Tetragonal CeIrAl4Sn2 from first principles

This crystal was derived from CeIrAl4Si2 (P4/mmm) by replacing Si by Sn.

Structure relaxed by PBEsol in the program VASP. Also run on that structure: the hybrid HSE06 (our DFT code). Relaxed separately: the machine-learned potential PET-OMat-S.

Computing times, on virtual CPUs of a shared AMD EPYC server
Method | k-points | One run
PBEsol (VASP) | 9×9×5 | not given
r2SCAN (our DFT code) | 9×9×5 | 82 s on 2 CPUs
mBEEF (VASP) | 9×9×5 | not given
HSE06 (our DFT code) | 7×7×4 | 5.4 min on 8 CPUs
HSE12s (our DFT code) | 7×7×4 | 6.7 min on 8 CPUs
PET-OMat-S | n/a | under 1 s on 1 CPU
One run is the wall time to compute the 8-atom cell from scratch, at fixed geometry with those k-points, plus any analysis of its bands, orbitals and charges, which differs between methods.

A machine-learned potential finds that this structure, once disturbed, distorts and gains at least 58 meV per atom. HSE06 tends to make a metal's bands too wide and its moments too large, so a GGA is often nearer to measurement. The density of states is a broadened average over interpolated bands, and can be 20% or more from the value at the Fermi level itself. Bulk CeIrAl4Sn2 was computed with parallel spins. At its relaxed geometry under PBEsol, the lower of two antiparallel starts ends within 15 meV per magnetic atom, so the true order is left open. A review of the runs doubts the density of states, as the average over energy may be far from the value at the Fermi level itself, and can even change the other way.

The crystal is tetragonal (P4/mmm). Its primitive cell in POSCAR format:
CeIrAl4Sn2
1.0
4.2088 0 0
0 4.2088 0
0 0 9.4129
Al Sn Ce Ir
4 2 1 1
Direct
0 0.5 0.3546
0 0.5 0.6454
0.5 0 0.3546
0.5 0 0.6454
0.5 0.5 0.1553
0.5 0.5 0.8447
0 0 0
0 0 0.5

Property | PBEsol | HSE06 | PET-OMat-S
Formation energy (eV/atom) | −0.455 | n/a | −0.471
Spin moment per atom (μB) | 0.12 | 0.10 | n/a
Volume per atom (Å³) | 20.84 | n/a | 21.49
Bulk modulus (GPa) | n/a | n/a | 75
Density of states at E_F (states/eV per atom) | 1.31 | 0.32 | n/a

It has no band gap in PBEsol, and the states at the Fermi level are mainly Ce f. It has none in HSE06 or HSE12s either. PBEsol in our DFT code has no result, as its electronic state failed the program's own checks. rVV10 in our DFT code has no result, as its electronic state failed the program's own checks.

At 0 K, r2SCAN in our DFT code finds no imaginary vibration at the zone centre, though PET-OMat-S finds it unstable, with imaginary vibration at the zone centre (down to 34i cm⁻¹).